Relaxed structures: Ti3Al5

In Ti3Al5, every Ti atom was replaced by Nb, Mo or Hf. Each began in the structure of Ti3Al5, and the atoms and the lattice relaxed within its symmetry.

Mo3Al5 (Pmmm), held on the lattice of Ti3Al5, relaxed in PBEsol (VASP):
{"group": "Pmmm", "cell": {"a": 3.885, "b": 3.999, "c": 8.057}, "sites": [["Al", "1a", 0, 0, 0], ["Al", "1c", 0, 0, 0.5], ["Al", "1h", 0.5, 0.5, 0.5], ["Al", "2s", 0.5, 0, 0.2382], ["Mo", "1f", 0.5, 0.5, 0], ["Mo", "2r", 0, 0.5, 0.2708]]}
